Relaxed structures: Fe3Ga

In Fe3Ga, the spins of the Fe atoms were started parallel, alternating in sign from one plane of Fe to the next, or absent. The atoms, the lattice and the sizes of the moments relaxed in each state.

Fe3Ga (Pm-3m), spins ferromagnetic, relaxed in PBEsol (GPAW):
{"group": "Pm-3m", "cell": {"a": 3.618}, "sites": [["Fe", "3c", 0, 0.5, 0.5], ["Ga", "1a", 0, 0, 0]]}

Fe3Ga (started in Pm-3m), spins alternating (111) planes, relaxed in PBEsol (GPAW):
{"group": "R-3m", "cell": {"a": 4.977, "c": 6.423}, "sites": [["Fe", "9e", 0, 0.5, 0], ["Ga", "3a", 0, 0, 0]]}

Fe3Ga (Pm-3m), no spin, relaxed in PBEsol (GPAW):
{"group": "Pm-3m", "cell": {"a": 3.532}, "sites": [["Fe", "3c", 0, 0.5, 0.5], ["Ga", "1a", 0, 0, 0]]}
